Relaxed structures: HfTe2

In HfTe2, one Hf atom in 9 was replaced by Ca, Sr or Sn. All runs used one cell of 27 atoms, in which the atoms and the lattice relaxed.

Ca substituting for Hf in HfTe2 (P-3m1), 1 in 9, relaxed in r2SCAN+D3(BJ):
{"group": "R-3m", "cell": {"a": 12.021, "c": 20.06}, "sites": [["Ca", "3a", 0, 0, 0], ["Hf", "6c", 0, 0, 0.3321], ["Hf", "18f", 0, 0.3313, 0], ["Te", "18h", 0.0959, 0.5479, 0.7556], ["Te", "18h", 0.1103, 0.2207, 0.4183], ["Te", "18h", 0.1108, 0.5554, 0.4204]]}

Ca substituting for Hf in HfTe2 (P-3m1), 1 in 9, relaxed in rVV10:
{"group": "R-3m", "cell": {"a": 12.16, "c": 20.11}, "sites": [["Ca", "3a", 0, 0, 0], ["Hf", "6c", 0, 0, 0.3323], ["Hf", "18f", 0, 0.331, 0], ["Te", "18h", 0.0969, 0.5484, 0.7567], ["Te", "18h", 0.1105, 0.2209, 0.4195], ["Te", "18h", 0.1108, 0.5554, 0.4216]]}

Ca substituting for Hf in HfTe2 (P-3m1), 1 in 9, relaxed in HSE06+D3(BJ):
{"group": "R-3m", "cell": {"a": 11.744, "c": 19.285}, "sites": [["Ca", "3a", 0, 0, 0], ["Hf", "6c", 0, 0, 0.3317], ["Hf", "18f", 0, 0.3319, 0], ["Te", "18h", 0.0976, 0.5488, 0.7599], ["Te", "18h", 0.1102, 0.2204, 0.4231], ["Te", "18h", 0.1106, 0.5553, 0.4252]]}

Sr substituting for Hf in HfTe2 (P-3m1), 1 in 9, relaxed in r2SCAN+D3(BJ):
{"group": "R-3m", "cell": {"a": 12.113, "c": 20.081}, "sites": [["Hf", "6c", 0, 0, 0.3307], ["Hf", "18f", 0, 0.3331, 0], ["Sr", "3a", 0, 0, 0], ["Te", "18h", 0.0871, 0.5435, 0.7564], ["Te", "18h", 0.1095, 0.2191, 0.4174], ["Te", "18h", 0.1103, 0.5551, 0.4202]]}

Sr substituting for Hf in HfTe2 (P-3m1), 1 in 9, relaxed in rVV10:
{"group": "R-3m", "cell": {"a": 12.251, "c": 20.106}, "sites": [["Hf", "6c", 0, 0, 0.3308], ["Hf", "18f", 0, 0.3328, 0], ["Sr", "3a", 0, 0, 0], ["Te", "18h", 0.088, 0.544, 0.7577], ["Te", "18h", 0.1096, 0.2193, 0.4186], ["Te", "18h", 0.1103, 0.5552, 0.4216]]}

Sr substituting for Hf in HfTe2 (P-3m1), 1 in 9, relaxed in HSE06+D3(BJ):
{"group": "R-3m", "cell": {"a": 11.836, "c": 19.278}, "sites": [["Hf", "6c", 0, 0, 0.3303], ["Hf", "18f", 0, 0.3337, 0], ["Sr", "3a", 0, 0, 0], ["Te", "18h", 0.089, 0.5445, 0.7608], ["Te", "18h", 0.1093, 0.2186, 0.4224], ["Te", "18h", 0.1102, 0.5551, 0.4251]]}

Sn substituting for Hf in HfTe2 (P-3m1), 1 in 9, relaxed in r2SCAN+D3(BJ):
{"group": "R-3m", "cell": {"a": 12.004, "c": 20.264}, "sites": [["Hf", "6c", 0, 0, 0.3321], ["Hf", "18f", 0, 0.3368, 0], ["Sn", "3a", 0, 0, 0], ["Te", "18h", 0.1021, 0.551, 0.7518], ["Te", "18h", 0.1101, 0.2202, 0.4197], ["Te", "18h", 0.111, 0.222, 0.7527]]}

Sn substituting for Hf in HfTe2 (P-3m1), 1 in 9, relaxed in rVV10:
{"group": "R-3m", "cell": {"a": 12.19, "c": 20.049}, "sites": [["Hf", "6c", 0, 0, 0.332], ["Hf", "18f", 0, 0.3361, 0], ["Sn", "3a", 0, 0, 0], ["Te", "18h", 0.0975, 0.5487, 0.7544], ["Te", "18h", 0.1099, 0.2198, 0.4212], ["Te", "18h", 0.111, 0.2221, 0.755]]}

Sn substituting for Hf in HfTe2 (P-3m1), 1 in 9, relaxed in HSE06+D3(BJ):
{"group": "R-3m", "cell": {"a": 11.775, "c": 19.26}, "sites": [["Hf", "6c", 0, 0, 0.3322], ["Hf", "18f", 0, 0.3372, 0], ["Sn", "3a", 0, 0, 0], ["Te", "18h", 0.1027, 0.5513, 0.7565], ["Te", "18h", 0.1101, 0.2201, 0.425], ["Te", "18h", 0.1111, 0.5555, 0.4247]]}
